CoTiAl2 (R3m)

This crystal was derived from CoCuAl2 (R3m; itself made from Al by substitution) by replacing Cu by Ti.

The geometry is from PBEsol (VASP, 500 eV cutoff) under symmetry constraints. Values from the machine-learned potential PET-OMat-S follow a separate relaxation.

Computing times, on virtual CPUs of a shared server
Method | k-points | One run
PBEsol (VASP) | 17×17×17 | 2 min on 2 CPUs
PET-OMat-S | n/a | under 1 s on 1 CPU
One run is the wall time to compute the 4-atom cell from scratch, at fixed geometry with those k-points, plus any analysis of its bands, orbitals and charges, which differs between methods.

The properties listed below are for a state with no moment on Co. The plasma energy is the unscreened one, from the bands' slopes on the Fermi surface, which was sampled on a fine grid of its own, and not on the k-mesh. It is not the plasmon's energy, which is shifted by transitions between bands. Among metals that have been measured, Drude fits to optical data mostly come within 10% of such values for simple and noble metals. They are up to about 40% lower for transition metals and their compounds, and lower still for strongly correlated ones. The mean over directions is a root mean square. The product ρλ of resistivity and mean free path follows from the Fermi surface alone, which was sampled on a fine grid of its own, and not on the k-mesh. It assumes one mean free path λ for all electrons, and gives neither ρ nor λ by itself. The smaller it is, the less resistivity a thin film's or wire's surfaces add. As a guide to real films it is rough: among metals that have been measured, fits to resistivity against thickness match it for some, and are larger for most, at times tenfold. The mean over directions is a harmonic one.

Trigonal, R3m (No. 160, hexagonal axes), with a = 2.843 Å, c = 24.846 Å
Al 3a (0, 0, 0.4900), 3a (0, 0, 0.2513)
Co 3a (0, 0, 0.7479)
Ti 3a (0, 0, 0.0108)

Method | Formation energy (eV/atom) | Volume per atom (Å³) | Drude plasma energy (mean over directions), in eV | Resistivity times mean free path, ρλ (mean over directions), in 10⁻¹⁶ Ω m²
PBEsol | −0.135 | 14.49 | 3.61 | 11.31
PET-OMat-S | −0.139 | 14.67 | n/a | n/a

It has no band gap in PBEsol, and the states at the Fermi level are mainly Co d and Ti d.

At 0 K, PET-OMat-S finds no imaginary vibration in a supercell of 64 atoms.